Relaxed structures: Mg3ZnIn2

Films of Mg3ZnIn2 with (010) faces were cut to different thicknesses. Each has the bulk's composition, and bare surfaces. Indices refer to the conventional cell of the ordered crystal (Amm2). On the hexagonal axes of the simpler crystal in which Zn and In aren't told apart, (010) is of the type {11-20}. The in-plane lattice was held at the bulk's, and all atoms relaxed.

The (010) surface of Mg3ZnIn2 (P-62m), 5.0 Å film, relaxed in PBE:
6
Lattice="4.7548 0 0 0 5.7237 0 0 0 16.3084" pbc="T T F"
In 0 0.977 6.46
Mg 2.377 2.83 6.645
Zn 0 3.925 8.154
Mg 2.377 5.631 8.154
Mg 2.377 2.83 9.664
In 0 0.977 9.848

The (010) surface of Mg3ZnIn2 (P-62m), 5.0 Å film, relaxed in r2SCAN:
6
Lattice="4.6875 0 0 0 5.6678 0 0 0 16.3084" pbc="T T F"
In 0 0.975 6.511
Mg 2.344 2.793 6.652
Zn 0 3.897 8.154
Mg 2.344 5.57 8.154
Mg 2.344 2.793 9.657
In 0 0.975 9.797

The (010) surface of Mg3ZnIn2 (P-62m), 9.9 Å film, relaxed in PBE:
12
Lattice="4.7548 0 0 0 5.7237 0 0 0 21.2768" pbc="T T F"
In 0 0.969 6.556
Mg 2.377 2.77 6.718
Zn 0 3.874 7.987
Mg 2.377 5.615 8.125
In 0 1.001 9.811
Mg 2.377 2.942 9.777
Mg 2.377 0.08 11.5
In 0 3.863 11.465
Mg 2.377 2.754 13.152
Zn 0 1.012 13.29
Mg 2.377 5.632 14.559
In 0 3.831 14.721

The (010) surface of Mg3ZnIn2 (P-62m), 9.9 Å film, relaxed in r2SCAN:
12
Lattice="4.6875 0 0 0 5.6678 0 0 0 21.2768" pbc="T T F"
In 0 1.006 6.685
Mg 2.344 2.759 6.703
Zn 0 3.855 7.935
Mg 2.344 5.564 8.161
Mg 2.344 2.867 9.735
In 0 0.952 9.88
In 0 3.786 11.397
Mg 2.344 0.033 11.542
Mg 2.344 2.731 13.116
Zn 0 1.021 13.342
In 0 3.84 14.592
Mg 2.344 5.593 14.574

The (010) surface of Mg3ZnIn2 (P-62m), 14.9 Å film, relaxed in PBE:
18
Lattice="4.7548 0 0 0 5.7237 0 0 0 26.2453" pbc="T T F"
In 0 0.905 6.551
Mg 2.377 2.754 6.728
Zn 0 3.834 8.01
Mg 2.377 5.564 8.136
In 0 0.989 9.757
Mg 2.377 2.92 9.787
Mg 2.377 0.114 11.542
In 0 3.874 11.453
Zn 0 1.018 13.123
Mg 2.377 2.862 13.123
Mg 2.377 0.114 14.703
In 0 3.874 14.793
In 0 0.989 16.488
Mg 2.377 2.92 16.458
Mg 2.377 5.564 18.109
Zn 0 3.834 18.235
Mg 2.377 2.754 19.518
In 0 0.905 19.694

The (010) surface of Mg3ZnIn2 (P-62m), 14.9 Å film, relaxed in r2SCAN:
18
Lattice="4.6875 0 0 0 5.6678 0 0 0 26.2453" pbc="T T F"
In 0 0.92 6.648
Mg 2.344 2.728 6.75
Zn 0 3.823 8.027
Mg 2.344 5.518 8.167
In 0 0.967 9.796
Mg 2.344 2.883 9.789
In 0 3.823 11.457
Mg 2.344 0.095 11.554
Zn 0 1 13.123
Mg 2.344 2.826 13.123
Mg 2.344 0.095 14.691
In 0 3.823 14.788
In 0 0.967 16.449
Mg 2.344 2.883 16.457
Mg 2.344 5.518 18.079
Zn 0 3.823 18.218
Mg 2.344 2.728 19.495
In 0 0.92 19.597

The (010) surface of Mg3ZnIn2 (P-62m), 19.9 Å film, relaxed in PBE:
24
Lattice="4.7548 0 0 0 5.7237 0 0 0 31.2137" pbc="T T F"
In 0 0.88 6.495
Mg 2.377 2.74 6.692
Zn 0 3.84 7.969
Mg 2.377 5.562 8.108
In 0 0.979 9.754
Mg 2.377 2.908 9.75
In 0 3.852 11.433
Mg 2.377 0.097 11.528
Zn 0 0.99 13.118
Mg 2.377 2.82 13.116
Mg 2.377 0.089 14.7
In 0 3.862 14.742
In 0 1 16.471
Mg 2.377 2.951 16.514
Zn 0 3.851 18.095
Mg 2.377 5.682 18.098
Mg 2.377 2.959 19.685
In 0 0.99 19.781
Mg 2.377 0.046 21.463
In 0 3.841 21.459
Mg 2.377 2.7 23.106
Zn 0 0.978 23.245
Mg 2.377 5.601 24.522
In 0 3.742 24.719

The (010) surface of Mg3ZnIn2 (P-62m), 19.9 Å film, relaxed in r2SCAN:
24
Lattice="4.6875 0 0 0 5.6678 0 0 0 31.2137" pbc="T T F"
In 0 0.879 6.668
Mg 2.344 2.69 6.744
Zn 0 3.791 8.022
Mg 2.344 5.487 8.197
Mg 2.344 2.821 9.77
In 0 0.918 9.859
In 0 3.767 11.418
Mg 2.344 0.06 11.612
Mg 2.344 2.817 13.126
Zn 0 1.027 13.188
In 0 3.919 14.689
Mg 2.344 0.162 14.757
In 0 1.085 16.525
Mg 2.344 2.996 16.457
Zn 0 3.861 18.026
Mg 2.344 5.651 18.087
Mg 2.344 2.894 19.602
In 0 0.933 19.796
In 0 3.752 21.354
Mg 2.344 5.655 21.443
Mg 2.344 2.654 23.017
Zn 0 0.957 23.192
In 0 3.713 24.545
Mg 2.344 5.524 24.47
